Crystal record: Na2V2O3S3 (R3m)

This crystal was derived from Na2Ta2O3S3 (R3; itself made from LiNbO3 by substitution) by replacing Ta by V.

Method
The DFT code relaxed the cell in PBE, with the DFT code's soft PAW datasets, plane waves to 420 eV, Gaussian smearing of 0.1 eV. A copy was also relaxed with the machine-learned potential SevenNet-l3i5 and r2SCAN.

Computing times, on virtual CPUs of a shared Intel Xeon (Granite Rapids) server
Method | k-points | One run
PBE | 7×7×7 | 64 s on 1 CPU
r2SCAN | 7×7×7 | 42 s on 1 CPU
HSE06 | 4×4×4 | 80 s on 4 CPUs
SevenNet-l3i5 | n/a | under 1 s on 1 CPU
One run is the wall time to compute the 10-atom cell from scratch, at fixed geometry with those k-points, plus any analysis of its bands, orbitals and charges, which differs between methods.

A machine-learned potential finds that this structure, once disturbed, distorts and gains at least 105 meV per atom. The density of states is a broadened average over interpolated bands, and can be 20% or more from the value at the Fermi level itself. The orbitals' densities at the program's own Fermi level add up to more than the PBE density of states. Two such values in three are over 10% too low, and some by half. The formation energy's elemental references include the S8 molecule.

Properties
Method | Formation energy (eV/atom) | Volume per atom (Å³) | Density of states at E_F (states/eV per atom)
PBE | −1.383 | 14.93 | 0.35
SevenNet-l3i5 | n/a | 14.99 | n/a
r2SCAN | −1.535 | 14.62 | 0.32

It has no band gap in PBE, and the states at the Fermi level are mainly V d and S p.

Stability
At 0 K, SevenNet-l3i5 finds it unstable, with imaginary vibration at the zone centre (down to 138i cm⁻¹).

Structure
{"space_group": "R3m (No. 160, hexagonal axes)", "abc_angstrom": [5.619, 5.619, 16.383], "angles": [90, 90, 120], "sites": [["O", "9b", 0.5008, 0.0016, 0.2404], ["Na", "3a", 0, 0, 0.2445], ["Na", "3a", 0, 0, 0.7721], ["S", "9b", 0.1673, 0.3345, 0.0739], ["V", "3a", 0, 0, 0.9593], ["V", "3a", 0, 0, 0.5248]]}